Relaxed structures: MnSn4Te5

One point defect at a time was put into MnSn4Te5: Te vacancy (next to 2 Mn and 4 Sn); Te vacancy (next to 1 Mn and 5 Sn); Cu interstitial. The perfect cell has 30 atoms. Its lattice was held, and the atoms relaxed.

MnSn4Te5 (I4), spin-polarized, not the ground state, relaxed in PBEsol:
{"group": "I4", "cell": {"a": 9.739, "c": 6.232}, "sites": [["Mn", "2a", 0, 0, 0.9951], ["Sn", "8c", 0.0951, 0.6991, 0.4612], ["Te", "2a", 0, 0, 0.4509], ["Te", "8c", 0.0948, 0.7211, 0.9588]]}

A neutral Te vacancy (next to 2 Mn and 4 Sn) in MnSn4Te5 (I4), 30-atom cell, spin-polarized, not the ground state, relaxed in PBEsol:
{"group": "I4/m", "cell": {"a": 9.739, "c": 18.695}, "sites": [["Mn", "2a", 0, 0, 0], ["Mn", "4e", 0, 0, 0.3102], ["Sn", "8h", 0.0948, 0.2624, 0.5], ["Sn", "16i", 0.0931, 0.3053, 0.165], ["Te", "4e", 0, 0, 0.1603], ["Te", "8h", 0.0745, 0.2916, 0], ["Te", "16i", 0.0972, 0.272, 0.3333]]}

A neutral Te vacancy (next to 1 Mn and 5 Sn) in MnSn4Te5 (I4), 30-atom cell, spin-polarized, not the ground state, relaxed in PBEsol:
29
Lattice="0 9.7388 0 9.7388 0 0 -4.8694 -4.8694 -9.3475" pbc="T T T"
Te 4.925 4.896 -7.037
Te 0.955 -2.657 -6.572
Te -2.672 -0.885 -6.585
Te 2.734 0.937 -6.585
Te -0.876 2.707 -6.586
Sn -1.865 5.842 -6.607
Sn 3.995 -1.93 -6.536
Sn 5.804 1.975 -6.53
Sn 2.028 3.923 -6.516
Mn 0.056 0.03 -6.28
Te 7.563 5.804 -3.562
Te 5.783 2.218 -3.461
Te 2.217 3.894 -3.455
Te 4.014 7.446 -3.475
Sn 6.93 -0.871 -3.448
Te 0.077 0.012 -3.37
Sn -0.988 2.892 -3.447
Sn 1.046 6.686 -3.447
Mn 4.882 4.871 -3.126
Mn -0.036 -0.034 -0.462
Sn 5.563 1.912 -0.352
Te 8.735 2.744 -0.368
Sn 1.898 3.854 -0.369
Te 0.917 7.003 -0.381
Sn 3.908 7.899 -0.372
Te 6.991 8.846 -0.371
Sn 2.603 0.9 -0.296
Te 4.849 4.908 -0.349
Sn 7.767 5.781 -0.263

A neutral Cu interstitial in MnSn4Te5 (I4), 30-atom cell, spin-polarized, not the ground state, relaxed in PBEsol:
31
Lattice="0 9.7388 0 9.7388 0 0 -4.8694 -4.8694 -9.3475" pbc="T T T"
Cu -3.358 4.09 -7.927
Mn -0.048 -0.057 -6.564
Te 0.923 -2.759 -6.42
Sn 3.937 -1.995 -6.434
Te -2.743 -0.995 -6.415
Te 2.636 0.877 -6.414
Te -1.014 2.649 -6.443
Sn 1.887 3.871 -6.408
Sn 5.706 1.809 -6.317
Sn -1.9 5.807 -6.283
Te 4.765 4.829 -6.075
Te -0.022 -0.076 -3.419
Sn 6.781 -0.998 -3.283
Sn 2.914 0.838 -3.327
Sn -0.935 2.867 -3.313
Te 2.124 3.863 -3.279
Sn 0.926 6.731 -3.324
Te 3.927 7.52 -3.307
Te 5.786 2.056 -3.249
Mn 4.859 4.786 -3.187
Te 7.582 5.721 -3.232
Mn -0.034 -0.06 -0.646
Te 2.708 0.879 -0.206
Sn 5.828 1.835 -0.162
Te 8.809 2.596 -0.193
Sn 1.908 3.877 -0.176
Te 4.858 4.776 -0.186
Sn 7.795 5.708 -0.151
Te 0.916 6.965 -0.201
Sn 3.994 7.719 -0.226
Te 7.065 8.733 -0.17
